Ti2W2C3 (R3m)

This crystal was derived from Ti2Cr2C3 (R3m; itself made from Nb4C3 by substitution) by replacing Cr by W.

Method
The geometry is from PBEsol (VASP, 520 eV cutoff) under symmetry constraints. Values from the machine-learned potential MACE-MPA-0 follow a separate relaxation.

Computing times, on virtual CPUs of a shared Intel Xeon server
Method | k-points | One run
PBEsol (VASP) | 15×15×15 | 2.1 min on 6 CPUs
r2SCAN (VASP) | 15×15×15 | 5.9 min on 4 CPUs
mBEEF (VASP) | 15×15×15 | 8.4 min on 4 CPUs
RPA@r2SCAN (VASP) | n/a | 79 min on 16 CPUs
MACE-MPA-0 | n/a | under 1 s on 1 CPU
One run is the wall time to compute the 7-atom cell from scratch, at fixed geometry with those k-points, plus any analysis of its bands, orbitals and charges, which differs between methods. The RPA's time for a cell covers about twenty starts of its program, on the primitive cell and several k-meshes, which count as one run.

The formation energy's elemental references include diamond-cubic C. The density of states is a broadened average over interpolated bands, and can be 20% or more from the value at the Fermi level itself.

Structure
data_Ti2W2C3
_symmetry_space_group_name_H-M 'R3m'
_symmetry_Int_Tables_number 160
_cell_length_a 3.022
_cell_length_b 3.022
_cell_length_c 29.468
_cell_angle_alpha 90
_cell_angle_beta 90
_cell_angle_gamma 120
loop_
_atom_site_label
_atom_site_fract_x
_atom_site_fract_y
_atom_site_fract_z
C1 0 0 0.5041
C2 0 0 0.9957
C3 0 0 0.0847
Ti1 0 0 0.3732
Ti2 0 0 0.2087
W1 0 0 0.6241
W2 0 0 0.7945

Stability
At 0 K, MACE-MPA-0 finds no imaginary vibration in a supercell of 28 atoms. The RPA's numerical error is about 5 meV per atom in a crystal with a clear gap and 15 in one without, or at times three times that, so it doesn't resolve smaller differences. In RPA@r2SCAN (VASP), at the PBEsol geometry and so with some strain energy, this crystal's formation energy from the elements is −0.394 eV/atom.

Properties
Property | PBEsol | MACE-MPA-0
Formation energy (eV/atom) | −0.443 | −0.464
Volume per atom (Å³) | 11.10 | 11.19
Bulk modulus (GPa) | n/a | 254
Density of states at E_F (states/eV per atom) | 0.48 | n/a

It has no band gap in PBEsol, and the states at the Fermi level are mainly Ti d and W d.